Ni12ZnSb3 (P4/mmm)

The starting structure is a calculated one from the Alexandria database (agm005896224).

Our DFT code relaxed the cell in r2SCAN, with our DFT code's soft PAW datasets, plane waves to 500 eV, Gaussian smearing of 0.1 eV. A copy was also relaxed with PBEsol (our DFT code), the machine-learned potential SevenNet-0 and the hybrid HSE06 (our DFT code).

Computing times, on virtual CPUs of a shared AMD EPYC server
Method | k-points | One run
r2SCAN (our DFT code) | 8×8×2 | 93 s on 1 CPU
r2SCAN (VASP) | 8×8×2 | not given
PBEsol (our DFT code) | 8×8×2 | 60 s on 1 CPU
TM (VASP) | 8×8×2 | not given
r2SCAN+rVV10 (our DFT code) | 8×8×2 | 49 s on 1 CPU
HSE06 (our DFT code) | 8×8×2 | 53 s on 8 CPUs
HSEsol (our DFT code) | 8×8×2 | 59 s on 8 CPUs
SevenNet-0 | n/a | under 1 s on 1 CPU
One run is the wall time to compute the 16-atom cell from scratch, at fixed geometry with those k-points, plus any analysis of its bands, orbitals and charges, which differs between methods.

The properties listed below are for a state with no moment on Ni. HSE06 tends to make a metal's bands too wide and its moments too large, so a GGA is often nearer to measurement. The density of states is a broadened average over interpolated bands, and can be 20% or more from the value at the Fermi level itself. The k-mesh alone can make changes of about 3% in the density of states, so its trend here is hardly resolved.

Tetragonal, P4/mmm (No. 123), with a = 3.675 Å, c = 14.397 Å
Ni 1a (0, 0, 0), 1b (0, 0, 1/2), 2g (0, 0, 0.2482), 4i (0, 1/2, 0.1166), 4i (0, 1/2, 0.3724)
Zn 1c (1/2, 1/2, 0)
Sb 1d (1/2, 1/2, 1/2), 2h (1/2, 1/2, 0.2396)

Formation energy (eV/atom): r2SCAN gives −0.104, PBEsol gives −0.178, SevenNet-0 gives −0.150, HSE06 gives −0.136
Bulk modulus (GPa): PBEsol gives 195, SevenNet-0 gives 183, HSE06 gives 186
Density of states within 0.4 eV of E_F (states/eV per atom): r2SCAN gives 0.73, PBEsol gives 0.77, HSE06 gives 0.39
Shear modulus (GPa): PBEsol gives 83, SevenNet-0 gives 49, HSE06 gives 83

At 0 K, PBEsol finds no imaginary vibration at the zone centre.